Relaxed structures: HfTaNbC3

One point defect at a time was put into HfTaNbC3: Ta vacancy; Hf-on-Ta antisite. The perfect cell has 30 atoms. Its lattice was held, and the atoms relaxed.

A neutral Ta vacancy in HfTaNbC3 (Imm2), 30-atom cell, relaxed in r2SCAN (VASP):
29
Lattice="4.7943 2.2615 -4.7961 4.7943 2.2615 4.7961 6.3924 -4.5229 0" pbc="T T T"
Hf 6.396 0.024 -3.211
Hf 9.585 -0.024 -3.211
C 9.52 -2.258 -3.141
C 6.461 2.258 -3.141
Nb 4.794 2.261 -1.666
Nb 7.922 -2.344 -1.561
C 4.807 0.027 -1.575
C 7.99 0 -1.556
C 11.174 -0.027 -1.575
Nb 8.059 2.344 -1.561
C 9.572 -2.281 -0.019
C 6.366 -2.128 -0.049
Ta 9.586 -0.055 -0.003
Ta 3.138 0.005 0.013
Ta 12.843 -0.005 0.013
Ta 6.395 0.055 -0.003
C 9.615 2.128 -0.049
C 6.409 2.281 -0.019
Hf 7.923 -2.3 1.557
C 4.79 0.015 1.592
C 7.99 0 1.574
C 11.191 -0.015 1.592
Hf 4.794 2.261 1.646
Hf 8.058 2.3 1.557
C 9.523 -2.253 3.194
Nb 6.392 0.05 3.206
Nb 9.589 -0.05 3.206
C 6.458 2.253 3.194
C 7.99 0 4.779

A neutral Ta vacancy in HfTaNbC3 (Imm2), 30-atom cell, relaxed in PBEsol (VASP):
29
Lattice="4.7631 2.2479 -4.7658 4.7631 2.2479 4.7658 6.3508 -4.4957 0" pbc="T T T"
Hf 6.353 0.023 -3.191
Hf 9.524 -0.023 -3.191
C 9.468 -2.245 -3.127
C 6.409 2.245 -3.127
Nb 7.877 -2.313 -1.555
C 4.772 0.02 -1.562
C 11.105 -0.02 -1.562
Nb 4.763 2.248 -1.645
Nb 8 2.313 -1.555
C 7.938 0 -1.548
C 6.328 -2.133 -0.051
C 9.549 2.133 -0.051
C 9.513 -2.264 -0.021
Ta 9.526 -0.054 -0.001
Ta 3.124 0.003 0.011
Ta 12.753 -0.003 0.011
Ta 6.35 0.054 -0.001
C 6.364 2.264 -0.021
Hf 7.878 -2.282 1.551
C 4.76 0.01 1.583
C 7.938 0 1.569
C 11.117 -0.01 1.583
Hf 4.763 2.248 1.634
Hf 7.999 2.282 1.551
C 9.473 -2.241 3.182
Nb 6.351 0.039 3.182
Nb 9.526 -0.039 3.182
C 6.404 2.241 3.182
C 7.938 0 4.744

A neutral Hf-on-Ta antisite in HfTaNbC3 (Imm2), 30-atom cell, relaxed in r2SCAN (VASP):
30
Lattice="4.7943 2.2615 -4.7961 4.7943 2.2615 4.7961 6.3924 -4.5229 0" pbc="T T T"
Hf 4.794 2.261 -4.787
C 9.566 -2.261 -3.196
Hf 6.396 -0.003 -3.196
Hf 9.585 0.003 -3.196
C 6.415 2.261 -3.196
Nb 7.986 -2.258 -1.607
C 4.797 -0.001 -1.563
C 7.99 0 -1.563
C 11.184 0.001 -1.563
Nb 4.794 2.261 -1.604
Nb 7.995 2.258 -1.607
C 9.588 -2.266 -0.015
C 6.382 -2.228 -0.017
Ta 3.198 0.006 0.016
Ta 6.39 0.012 0.013
Ta 9.591 -0.012 0.013
Ta 12.783 -0.006 0.016
C 9.599 2.228 -0.017
C 6.393 2.266 -0.015
Hf 7.982 -2.259 1.595
C 4.794 0 1.575
C 7.99 0 1.573
C 11.187 0 1.575
Hf 4.794 2.261 1.602
Hf 7.998 2.259 1.595
C 9.564 -2.261 3.213
Nb 6.396 -0.003 3.183
Nb 9.585 0.003 3.183
C 6.417 2.261 3.213
C 7.99 0 4.78

A neutral Hf-on-Ta antisite in HfTaNbC3 (Imm2), 30-atom cell, relaxed in PBEsol (VASP):
30
Lattice="4.7631 2.2479 -4.7658 4.7631 2.2479 4.7658 6.3508 -4.4957 0" pbc="T T T"
Hf 4.763 2.248 -4.757
C 9.504 -2.248 -3.171
Hf 6.355 -0.003 -3.174
Hf 9.522 0.003 -3.174
C 6.373 2.248 -3.171
Nb 7.933 -2.246 -1.596
C 4.765 -0.001 -1.553
C 7.938 0 -1.552
C 11.112 0.001 -1.553
Nb 4.763 2.248 -1.594
Nb 7.944 2.246 -1.596
C 9.525 -2.252 -0.019
C 6.34 -2.214 -0.022
Ta 3.178 0.004 0.014
Ta 6.349 0.012 0.011
Ta 9.528 -0.012 0.011
Ta 12.699 -0.004 0.014
C 9.536 2.214 -0.022
C 6.352 2.252 -0.019
Hf 7.93 -2.245 1.585
C 4.763 0 1.571
C 7.938 0 1.568
C 11.114 0 1.571
Hf 4.763 2.248 1.591
Hf 7.947 2.245 1.585
C 9.502 -2.247 3.192
Nb 6.354 -0.002 3.163
Nb 9.523 0.002 3.163
C 6.375 2.247 3.192
C 7.938 0 4.745
